Relaxed structures: TaW3S7Se

One point defect at a time was put into TaW3S7Se: Se-on-S antisite (site 2 of 7); W vacancy (next to 4 S and 2 Se); Se-on-W antisite (next to 5 S and 1 Se). The perfect cell has 24 atoms. Its lattice was held, and the atoms relaxed.

A neutral Se-on-S antisite (site 2 of 7) in TaW3S7Se (Pm), 24-atom cell, relaxed in r2SCAN+D3(BJ):
24
Lattice="0 6.4511 0 -5.5886 3.2256 -0.0005 0.0012 3.2256 12.3655" pbc="T T T"
S -1.839 3.226 1.543
S -4.679 4.84 1.515
S -1.841 6.451 1.539
S -4.679 8.062 1.515
W -0.919 1.611 3.082
Ta -3.744 3.226 3.082
W -0.919 4.84 3.082
Ta -3.743 6.451 3.082
S -1.839 3.226 4.624
S -4.68 4.839 4.649
S -1.84 6.451 4.626
S -4.68 8.064 4.649
Se -3.723 6.451 7.624
Se -3.721 9.677 7.594
S -0.931 4.836 7.756
S -0.931 8.066 7.756
W -1.829 6.451 9.297
W -4.68 8.078 9.297
W -1.845 9.677 9.297
W -4.68 11.276 9.297
S -0.932 4.838 10.844
S -0.932 8.064 10.844
S -3.722 9.677 10.812
Se -3.722 6.451 10.973

A neutral Se-on-S antisite (site 2 of 7) in TaW3S7Se (Pm), 24-atom cell, relaxed in rVV10:
24
Lattice="0 6.5429 0 -5.6687 3.2714 -0.0006 0.0014 3.2714 12.4517" pbc="T T T"
S -1.866 3.271 1.539
S -4.746 4.909 1.515
S -1.868 6.543 1.534
S -4.746 8.177 1.515
W -0.936 1.634 3.103
Ta -3.795 3.271 3.103
W -0.936 4.909 3.103
Ta -3.793 6.543 3.103
S -1.866 3.271 4.671
S -4.748 4.908 4.692
S -1.867 6.543 4.673
S -4.748 8.178 4.692
Se -3.773 9.814 7.625
Se -3.776 6.543 7.656
S -0.944 4.904 7.797
S -0.944 8.182 7.797
W -1.853 6.543 9.363
W -4.747 8.193 9.363
W -1.87 9.814 9.364
W -4.747 11.435 9.363
S -0.946 4.907 10.934
S -0.946 8.179 10.934
S -3.774 9.814 10.9
Se -3.774 6.543 11.073

A neutral W vacancy (next to 4 S and 2 Se) in TaW3S7Se (Pm), 24-atom cell, relaxed in r2SCAN+D3(BJ):
23
Lattice="0 6.4511 0 -5.5886 3.2256 -0.0005 0.0012 3.2256 12.3655" pbc="T T T"
S -1.849 3.213 1.511
S -4.683 4.838 1.47
S -1.849 6.463 1.511
S -4.687 8.064 1.486
Ta -3.752 3.238 3.047
W -0.938 4.838 3.041
Ta -3.752 6.439 3.047
W -0.912 1.613 3.053
S -1.844 3.222 4.591
S -4.68 4.838 4.63
S -1.844 6.455 4.591
S -4.699 8.064 4.597
Se -3.557 6.785 7.518
Se -3.557 9.343 7.518
S -0.954 4.838 7.886
S -0.609 8.064 8.042
W -1.83 6.56 9.368
W -4.646 8.064 9.435
W -1.83 9.568 9.368
S -3.847 6.357 10.697
S -3.847 9.77 10.697
S -1.009 4.838 10.888
S -1.2 8.064 11.062

A neutral W vacancy (next to 4 S and 2 Se) in TaW3S7Se (Pm), 24-atom cell, relaxed in rVV10:
23
Lattice="0 6.5429 0 -5.6687 3.2714 -0.0006 0.0014 3.2714 12.4517" pbc="T T T"
S -1.88 3.261 1.508
S -4.754 4.907 1.474
S -1.88 6.553 1.508
S -4.756 8.179 1.481
W -0.936 1.636 3.077
Ta -3.806 3.278 3.068
W -0.953 4.907 3.061
Ta -3.806 6.537 3.068
S -1.874 3.271 4.639
S -1.874 6.543 4.639
S -4.77 8.179 4.643
S -4.75 4.907 4.67
Se -3.615 6.843 7.565
Se -3.615 9.514 7.565
S -0.956 4.907 7.926
S -0.618 8.179 8.072
W -1.85 6.65 9.429
W -1.85 9.707 9.429
W -4.71 8.179 9.506
S -3.895 6.448 10.787
S -3.895 9.909 10.787
S -1.02 4.907 10.977
S -1.208 8.179 11.144

A neutral Se-on-W antisite (next to 5 S and 1 Se) in TaW3S7Se (Pm), 24-atom cell, relaxed in r2SCAN+D3(BJ):
24
Lattice="0 6.4511 0 -5.5886 3.2256 -0.0005 0.0012 3.2256 12.3655" pbc="T T T"
S -1.857 3.226 1.525
S -4.694 4.839 1.494
S -1.859 6.451 1.522
S -4.694 8.064 1.494
W -0.936 1.613 3.064
Ta -3.76 3.226 3.062
W -0.936 4.838 3.064
Ta -3.76 6.451 3.063
S -1.856 3.226 4.609
S -4.697 4.837 4.628
S -1.86 6.451 4.606
S -4.697 8.065 4.628
Se -3.829 6.451 7.578
Se -3.768 9.677 7.642
S -0.963 4.737 7.755
S -0.963 8.165 7.755
W -4.711 7.992 9.317
W -1.881 9.677 9.33
W -4.711 11.361 9.317
Se -1.23 6.451 9.406
S -3.76 6.451 10.793
S -3.757 9.677 10.822
S -0.935 4.71 10.953
S -0.935 8.192 10.953

A neutral Se-on-W antisite (next to 5 S and 1 Se) in TaW3S7Se (Pm), 24-atom cell, relaxed in rVV10:
24
Lattice="0 6.5429 0 -5.6687 3.2714 -0.0006 0.0014 3.2714 12.4517" pbc="T T T"
S -1.885 3.271 1.519
S -4.762 4.908 1.492
S -1.887 6.543 1.519
S -4.762 8.178 1.492
W -0.952 1.636 3.085
Ta -3.811 3.271 3.082
W -0.952 4.906 3.085
Ta -3.812 6.543 3.084
S -1.884 3.271 4.654
S -4.764 4.905 4.671
S -1.887 6.543 4.653
S -4.764 8.18 4.671
Se -3.872 6.543 7.613
Se -3.827 9.814 7.672
S -0.97 4.794 7.787
S -0.97 8.292 7.787
W -4.778 8.102 9.386
W -1.913 9.814 9.395
W -4.778 11.527 9.386
Se -1.248 6.543 9.475
S -3.818 6.543 10.89
S -3.814 9.814 10.912
S -0.949 4.769 11.052
S -0.949 8.316 11.052
